Computed properties of CaTiPt2In (I-4m2)

CaTiPt2In was derived from CaTiPt2Al (I-4m2) by replacing Al by In.

We optimised the atoms and lattice with plane-wave r2SCAN in our DFT code, keeping the symmetry. For comparison we relaxed it with the hybrid HSE06 (our DFT code), PBEsol (our DFT code) and the machine-learned potential PET-MAD-S 1.6.

Computing times, on virtual CPUs of a shared AMD EPYC server
Method | k-points | One run
r2SCAN (our DFT code) | 9×9×9 | 75 s on 1 CPU
PBEsol (our DFT code) | 9×9×9 | 31 s on 1 CPU
r2SCAN+SOC (our DFT code) | 9×9×9 | 2 min on 6 CPUs
OFR2 (VASP) | 9×9×9 | not given
HSE06 (our DFT code) | 7×7×7 | 84 s on 4 CPUs
HISS (our DFT code) | 7×7×7 | 69 s on 4 CPUs
PET-MAD-S 1.6 | n/a | under 1 s on 1 CPU
PBEsol+DMFT (w2dynamics) | 10×10×10 | not given
One run is the wall time to compute the 5-atom cell from scratch, at fixed geometry with those k-points, plus any analysis of its bands, orbitals and charges, which differs between methods. DMFT's k-points and times are for primitive cells, which can have fewer atoms, and one run covers its bands and all the iterations of its loop.

HSE06 tends to make a metal's bands too wide and its moments too large, so a GGA is often nearer to measurement. The density of states is a broadened average over interpolated bands, and can be 20% or more from the value at the Fermi level itself.

The crystal is tetragonal, I-4m2 (No. 119), with a = 4.199 Å, c = 11.770 Å. Its sites are In 2d (1/2, 0, 1/4); Ca 2a (0, 0, 0); Ti 2c (0, 1/2, 1/4); Pt 4e (0, 0, 0.3904).

At 0 K, r2SCAN finds no imaginary vibration at the zone centre, though HSE06 finds it unstable against strain.

Property | r2SCAN | HSE06 | PBEsol | PET-MAD-S 1.6
Formation energy (eV/atom) | −0.824 | −0.789 | −0.705 | −0.834
Volume per atom (Å³) | 20.75 | 20.78 | 20.33 | 20.75
Bulk modulus (GPa) | n/a | n/a | 113 | 102
Density of states at E_F (states/eV per atom) | 0.88 | 0.73 | 0.93 | n/a
Highest phonon at Γ (cm⁻¹) | 231 | 230 | 234 | 233

It has no band gap in r2SCAN. It has none in HSE06 or HISS either. Dynamical mean-field theory (PBEsol+DMFT in w2dynamics; U = 3.7 eV and J = 0.57 eV on Ti d) describes the paramagnet at 600 K. Such results depend on U and J. The paramagnet is a Fermi liquid. It has a mass enhancement of 1.2 and no large unscreened d moment.